Computed properties of RuCoIrTiSi8 (Pmm2)

RuCoIrTiSi8 was derived from RuCo2NiSi8 (Pmmm; itself made from NiSi2 by substitution) by replacing 50% of the Co by Ir in an ordered pattern, then replacing Ni by Ti.

How was it computed?
PBEsol: plane-wave DFT, gave the structure
r2SCAN: meta-GGA DFT, at the PBEsol geometry

Computing times, on virtual CPUs of a shared Intel Xeon (Granite Rapids) server
Method | k-points | One run
PBEsol | 8×5×4 | 2.9 min on 1 CPU
r2SCAN | 8×5×4 | 98 s on 1 CPU
One run is the wall time to compute the 12-atom cell from scratch, at fixed geometry with those k-points, plus any analysis of its bands, orbitals and charges, which differs between methods.

The cell's proportions changed by 42% as it relaxed. The density of states is a broadened average over interpolated bands, and can be 20% or more from the value at the Fermi level itself. The properties listed below are for a state with no moment on Co.

Where are the atoms?
The crystal is orthorhombic (Pmm2). Its primitive cell in extended XYZ format, in Å:
12
Lattice="3.8728 0 0 0 6.7261 0 0 0 6.5804" pbc="T T T"
Si 0 1.473 0.062
Si 0 4.8 3.217
Si 0 1.926 3.217
Si 0 5.253 0.062
Si 1.936 5.225 4.887
Si 1.936 1.349 1.698
Si 1.936 5.377 1.698
Si 1.936 1.501 4.887
Ir 0 0 4.681
Co 0 0 1.902
Ti 1.936 3.363 0.061
Ru 1.936 3.363 3.239

What does the calculation predict?
Property | PBEsol | r2SCAN
Formation energy (eV/atom) | −0.462 | n/a
Volume per atom (Å³) | 14.28 | n/a
Density of states within 0.4 eV of E_F (states/eV per atom) | 0.28 | 0.23

It has no band gap in PBEsol. The machine-learned potential SevenNet-0 has no result, as it relaxes the parent to another structure.